Computed properties of Hg2Mg3Se5 (R3m)

This crystal was built from Hg2Zn3Se5 (R3m; itself made from ZnSe by substitution) by replacing Zn by Mg.

Method
Structure relaxed by r2SCAN in the program VASP. Also run on that structure: the hybrid HSE06 (VASP). Relaxed separately: PBEsol (VASP).

Computing times, on virtual CPUs of a shared AMD EPYC server
Method | k-points | One run
r2SCAN (VASP) | 7×7×7 | 6.2 min on 2 CPUs
PBEsol (VASP) | 7×7×7 | 2.7 min on 1 CPU
SCAN+rVV10 (VASP) | 7×7×7 | 6.4 min on 2 CPUs
HSE06 (VASP) | 4×4×4 | 6.3 min on 16 CPUs
One run is the wall time to compute the 10-atom cell from scratch, at fixed geometry with those k-points, plus any analysis of its bands, orbitals and charges, which differs between methods. Semilocal runs correct the energies, forces and stresses of HSE06 (VASP) for a coarse k-mesh, and a single run's time leaves them out.

Spin-orbit coupling is left out of the properties listed below, though the crystal holds Hg. The HSE06 k-mesh is coarse, which can put its gap about 0.1 eV off.

Structure
The crystal is trigonal (R3m). Its primitive cell in JSON:
{"lattice_angstrom": [[2.1385, 3.704, 0.0], [-2.1385, 3.704, 0.0], [0.0, -2.4694, 17.403]], "species": ["Mg", "Mg", "Mg", "Se", "Se", "Se", "Se", "Se", "Hg", "Hg"], "fractional": [[0.1976, 0.1976, 0.5927], [0.7997, 0.7997, 0.399], [0.4015, 0.4015, 0.2044], [0.6499, 0.6499, 0.9498], [0.2469, 0.2469, 0.7406], [0.849, 0.849, 0.547], [0.4509, 0.4509, 0.3527], [0.0535, 0.0535, 0.1605], [0.0022, 0.0022, 0.0065], [0.5989, 0.5989, 0.7968]]}

Mg has 4 Se at 2.57 to 2.60 Å; Hg has 4 Se at 2.66 to 2.68 Å.

Properties
Band gap (eV): r2SCAN gives 0.56, HSE06 gives 1.03, PBEsol gives 0.17
Formation energy (eV/atom): r2SCAN gives −0.968, PBEsol gives −0.800
Volume per atom (Å³): r2SCAN gives 27.57, PBEsol gives 27.31
Harmonic-mean electron mass (m_e): r2SCAN gives 0.092
Harmonic-mean hole mass (m_e): r2SCAN gives 0.22

In r2SCAN the gap is direct; the valence edge is mainly Se p; the conduction edge is mainly Hg s and Se s.

Stability
At 0 K, the machine-learned potential SevenNet-0 finds no imaginary vibration in a supercell of 40 atoms.